Crystal record: VMoNi8 (Pmmm)

VMoNi8 was derived from VNi4 (Immm) by making a 1 + 1 superlattice of V and W (010) planes, then replacing W by Mo.

How was it computed?
We optimised the atoms and lattice with plane-wave r2SCAN in VASP, keeping the symmetry. For comparison we relaxed it with PBEsol (VASP) and the machine-learned potential SevenNet-l3i5.

Computing times, on virtual CPUs of a shared Intel Xeon server
Method | k-points | One run
r2SCAN (VASP) | 12×9×3 | not given
r2SCAN (GPAW) | 12×9×3 | 9.7 min on 8 CPUs
PBEsol (VASP) | 12×9×3 | not given
SevenNet-l3i5 | n/a | 1.2 s on 1 CPU
One run is the wall time to compute the 10-atom cell from scratch, at fixed geometry with those k-points, plus any analysis of its bands, orbitals and charges, which differs between methods.

The properties listed below are for a state with no moment on Ni. The density of states is a broadened average over interpolated bands, and can be 20% or more from the value at the Fermi level itself.

Where are the atoms?
The crystal is orthorhombic, Pmmm (No. 47), with a = 2.518 Å, b = 3.554 Å, c = 12.480 Å. Its sites are Mo 1a (0, 0, 0); V 1h (1/2, 1/2, 1/2); Ni 2q (0, 0, 0.2046), 2t (1/2, 1/2, 0.3029), 2q (0, 0, 0.4004), 2t (1/2, 1/2, 0.1067).

What does the calculation predict?
Method | Formation energy (eV/atom) | Volume per atom (Å³) | Bulk modulus (GPa) | Density of states at E_F (states/eV per atom)
r2SCAN | −0.019 | 11.17 | n/a | 1.41
PBEsol | −0.078 | 11.04 | n/a | 1.46
SevenNet-l3i5 | −0.111 | 11.35 | 220 | n/a

It has no band gap in r2SCAN, and the states at the Fermi level are mainly Ni d.

What is known of its stability?
At 0 K, SevenNet-l3i5 finds no imaginary vibration in a supercell of 80 atoms.